Relaxed structures: Nb3Al

In Nb3Al, one Nb atom in 24 was replaced by Mg, Fe or Au. All runs used one cell of 32 atoms, in which the atoms and the lattice relaxed.

Mg substituting for Nb in Nb3Al (Pm-3n), 1 in 24, relaxed in r2SCAN:
{"group": "I-4m2", "cell": {"a": 10.355, "c": 10.441}, "sites": [["Al", "8i", 0, 0.2475, 0.3716], ["Al", "8i", 0, 0.25, 0.8803], ["Mg", "2d", 0, 0.5, 0.75], ["Nb", "2a", 0, 0, 0], ["Nb", "2b", 0, 0, 0.5], ["Nb", "2c", 0, 0.5, 0.25], ["Nb", "4e", 0, 0, 0.2418], ["Nb", "4f", 0, 0.5, 0.0138], ["Nb", "16j", 0.1208, 0.2465, 0.6204], ["Nb", "16j", 0.1293, 0.2497, 0.1257]]}

Mg substituting for Nb in Nb3Al (Pm-3n), 1 in 24, relaxed in PBEsol:
{"group": "I-4m2", "cell": {"a": 10.276, "c": 10.367}, "sites": [["Al", "8i", 0, 0.2481, 0.3721], ["Al", "8i", 0, 0.2494, 0.8795], ["Mg", "2d", 0, 0.5, 0.75], ["Nb", "2a", 0, 0, 0], ["Nb", "2b", 0, 0, 0.5], ["Nb", "2c", 0, 0.5, 0.25], ["Nb", "4e", 0, 0, 0.2435], ["Nb", "4f", 0, 0.5, 0.0127], ["Nb", "16j", 0.1216, 0.2466, 0.6206], ["Nb", "16j", 0.128, 0.2496, 0.1256]]}

Mg substituting for Nb in Nb3Al (Pm-3n), 1 in 24, relaxed in r2SCAN+rVV10:
{"group": "I-4m2", "cell": {"a": 10.33, "c": 10.419}, "sites": [["Al", "8i", 0, 0.2475, 0.3719], ["Al", "8i", 0, 0.2501, 0.88], ["Mg", "2d", 0, 0.5, 0.75], ["Nb", "2a", 0, 0, 0], ["Nb", "2b", 0, 0, 0.5], ["Nb", "2c", 0, 0.5, 0.25], ["Nb", "4e", 0, 0, 0.242], ["Nb", "4f", 0, 0.5, 0.0134], ["Nb", "16j", 0.121, 0.2467, 0.6207], ["Nb", "16j", 0.129, 0.2496, 0.1257]]}

Mg substituting for Nb in Nb3Al (Pm-3n), 1 in 24, relaxed in HSE06:
{"group": "I-4m2", "cell": {"a": 10.325, "c": 10.402}, "sites": [["Al", "8i", 0, 0.2466, 0.3709], ["Al", "8i", 0, 0.2501, 0.8814], ["Mg", "2d", 0, 0.5, 0.75], ["Nb", "2a", 0, 0, 0], ["Nb", "2b", 0, 0, 0.5], ["Nb", "2c", 0, 0.5, 0.25], ["Nb", "4e", 0, 0, 0.239], ["Nb", "4f", 0, 0.5, 0.0156], ["Nb", "16j", 0.1194, 0.2457, 0.6195], ["Nb", "16j", 0.131, 0.2499, 0.1261]]}

Fe substituting for Nb in Nb3Al (Pm-3n), 1 in 24, relaxed in r2SCAN:
{"group": "I-4m2", "cell": {"a": 10.3, "c": 10.332}, "sites": [["Al", "8i", 0, 0.2513, 0.3755], ["Al", "8i", 0, 0.2535, 0.8735], ["Fe", "2d", 0, 0.5, 0.75], ["Nb", "2a", 0, 0, 0], ["Nb", "2b", 0, 0, 0.5], ["Nb", "2c", 0, 0.5, 0.25], ["Nb", "4e", 0, 0, 0.2464], ["Nb", "4f", 0, 0.5, 0.5126], ["Nb", "16j", 0.1237, 0.2498, 0.6267], ["Nb", "16j", 0.1242, 0.2522, 0.1229]]}

Fe substituting for Nb in Nb3Al (Pm-3n), 1 in 24, relaxed in PBEsol:
{"group": "I-4m2", "cell": {"a": 10.233, "c": 10.232}, "sites": [["Al", "8i", 0, 0.2512, 0.3755], ["Al", "8i", 0, 0.2536, 0.8735], ["Fe", "2d", 0, 0.5, 0.75], ["Nb", "2a", 0, 0, 0], ["Nb", "2b", 0, 0, 0.5], ["Nb", "2c", 0, 0.5, 0.25], ["Nb", "4e", 0, 0, 0.2473], ["Nb", "4f", 0, 0.5, 0.5108], ["Nb", "16j", 0.124, 0.2501, 0.6267], ["Nb", "16j", 0.1248, 0.2518, 0.1232]]}

Fe substituting for Nb in Nb3Al (Pm-3n), 1 in 24, relaxed in r2SCAN+rVV10:
{"group": "I-4m2", "cell": {"a": 10.278, "c": 10.307}, "sites": [["Al", "8i", 0, 0.2512, 0.3755], ["Al", "8i", 0, 0.2535, 0.8736], ["Fe", "2d", 0, 0.5, 0.75], ["Nb", "2a", 0, 0, 0], ["Nb", "2b", 0, 0, 0.5], ["Nb", "2c", 0, 0.5, 0.25], ["Nb", "4e", 0, 0, 0.2466], ["Nb", "4f", 0, 0.5, 0.5119], ["Nb", "16j", 0.1236, 0.25, 0.6268], ["Nb", "16j", 0.1243, 0.252, 0.1231]]}

Fe substituting for Nb in Nb3Al (Pm-3n), 1 in 24, relaxed in HSE06:
{"group": "I-4m2", "cell": {"a": 10.227, "c": 10.373}, "sites": [["Al", "8i", 0, 0.2512, 0.3764], ["Al", "8i", 0, 0.2517, 0.8734], ["Fe", "2d", 0, 0.5, 0.75], ["Nb", "2a", 0, 0, 0], ["Nb", "2b", 0, 0, 0.5], ["Nb", "2c", 0, 0.5, 0.25], ["Nb", "4e", 0, 0, 0.2456], ["Nb", "4f", 0, 0.5, 0.5192], ["Nb", "16j", 0.1205, 0.2535, 0.1224], ["Nb", "16j", 0.1226, 0.2493, 0.6268]]}

Au substituting for Nb in Nb3Al (Pm-3n), 1 in 24, relaxed in r2SCAN:
{"group": "I-4m2", "cell": {"a": 10.331, "c": 10.408}, "sites": [["Al", "8i", 0, 0.2479, 0.3729], ["Al", "8i", 0, 0.2518, 0.8788], ["Au", "2d", 0, 0.5, 0.75], ["Nb", "2a", 0, 0, 0], ["Nb", "2b", 0, 0, 0.5], ["Nb", "2c", 0, 0.5, 0.25], ["Nb", "4e", 0, 0, 0.2408], ["Nb", "4f", 0, 0.5, 0.0116], ["Nb", "16j", 0.1213, 0.2477, 0.6229], ["Nb", "16j", 0.1293, 0.251, 0.1244]]}

Au substituting for Nb in Nb3Al (Pm-3n), 1 in 24, relaxed in PBEsol:
{"group": "I-4m2", "cell": {"a": 10.252, "c": 10.335}, "sites": [["Al", "8i", 0, 0.2484, 0.3733], ["Al", "8i", 0, 0.2514, 0.8781], ["Au", "2d", 0, 0.5, 0.75], ["Nb", "2a", 0, 0, 0], ["Nb", "2b", 0, 0, 0.5], ["Nb", "2c", 0, 0.5, 0.25], ["Nb", "4e", 0, 0, 0.2426], ["Nb", "4f", 0, 0.5, 0.0106], ["Nb", "16j", 0.1221, 0.2479, 0.6231], ["Nb", "16j", 0.128, 0.2509, 0.1243]]}

Au substituting for Nb in Nb3Al (Pm-3n), 1 in 24, relaxed in r2SCAN+rVV10:
{"group": "I-4m2", "cell": {"a": 10.306, "c": 10.386}, "sites": [["Al", "8i", 0, 0.248, 0.373], ["Al", "8i", 0, 0.2519, 0.8786], ["Au", "2d", 0, 0.5, 0.75], ["Nb", "2a", 0, 0, 0], ["Nb", "2b", 0, 0, 0.5], ["Nb", "2c", 0, 0.5, 0.25], ["Nb", "4e", 0, 0, 0.2413], ["Nb", "4f", 0, 0.5, 0.0113], ["Nb", "16j", 0.1215, 0.2479, 0.6231], ["Nb", "16j", 0.129, 0.2509, 0.1244]]}

Au substituting for Nb in Nb3Al (Pm-3n), 1 in 24, relaxed in HSE06:
{"group": "I-4m2", "cell": {"a": 10.303, "c": 10.365}, "sites": [["Al", "8i", 0, 0.2472, 0.3724], ["Al", "8i", 0, 0.2525, 0.8797], ["Au", "2d", 0, 0.5, 0.75], ["Nb", "2a", 0, 0, 0], ["Nb", "2b", 0, 0, 0.5], ["Nb", "2c", 0, 0.5, 0.25], ["Nb", "4e", 0, 0, 0.2382], ["Nb", "4f", 0, 0.5, 0.0136], ["Nb", "16j", 0.1201, 0.2471, 0.6223], ["Nb", "16j", 0.1312, 0.251, 0.1247]]}
